Relaxed structures: SnSe

The crystal structure of SnSe was changed from rocksalt to zinc blende or Pm-3m. The composition was held, and the atoms and the lattice relaxed within each structure's symmetry.

SnSe (Pm-3m), unstable to distortion according to a learned potential, relaxed in PBEsol (VASP):
{"group": "Pm-3m", "cell": {"a": 3.601}, "sites": [["Se", "1b", 0.5, 0.5, 0.5], ["Sn", "1a", 0, 0, 0]]}
